Relaxed structures: TmCo2Ge2

Films of TmCo2Ge2 with (100) faces were cut to different thicknesses. Each has the bulk's composition, and bare surfaces. The in-plane lattice was held at the bulk's, and all atoms relaxed.

TmCo2Ge2 (I4/mmm), spin-polarized, relaxed in PBEsol (our DFT code):
{"group": "I4/mmm", "cell": {"a": 3.883, "c": 10.078}, "sites": [["Co", "4d", 0, 0.5, 0.25], ["Ge", "4e", 0, 0, 0.3723], ["Tm", "2a", 0, 0, 0]]}

TmCo2Ge2 (I4/mmm), spin-polarized, relaxed in SOGGA (VASP):
{"group": "I4/mmm", "cell": {"a": 3.869, "c": 10.04}, "sites": [["Co", "4d", 0, 0.5, 0.25], ["Ge", "4e", 0, 0, 0.3728], ["Tm", "2a", 0, 0, 0]]}

TmCo2Ge2 (I4/mmm), spin-polarized, relaxed in r2SCAN (our DFT code):
{"group": "I4/mmm", "cell": {"a": 3.916, "c": 10.089}, "sites": [["Co", "4d", 0, 0.5, 0.25], ["Ge", "4e", 0, 0, 0.3716], ["Tm", "2a", 0, 0, 0]]}

The (100) surface of TmCo2Ge2 (I4/mmm), 3.9 Å film, spin-polarized, relaxed in PBEsol (our DFT code):
10
Lattice="10.0782 0 0 0 3.8832 0 0 0 14.9416" pbc="T T F"
Ge 1.343 1.942 6.123
Ge 8.735 1.942 6.123
Co 2.421 0 6.824
Co 7.657 0 6.824
Tm 5.039 1.942 6.86
Tm 0 0 8.081
Co 2.618 1.942 8.118
Co 7.46 1.942 8.118
Ge 3.696 0 8.819
Ge 6.382 0 8.819

The (100) surface of TmCo2Ge2 (I4/mmm), 3.9 Å film, spin-polarized, relaxed in SOGGA (VASP):
10
Lattice="10.0406 0 0 0 3.8694 0 0 0 14.9416" pbc="T T F"
Ge 1.329 1.935 6.131
Ge 8.711 1.935 6.131
Co 2.422 0 6.819
Co 7.618 0 6.819
Tm 5.02 1.935 6.855
Tm 0 0 8.086
Co 2.598 1.935 8.123
Co 7.443 1.935 8.123
Ge 3.691 0 8.81
Ge 6.35 0 8.81
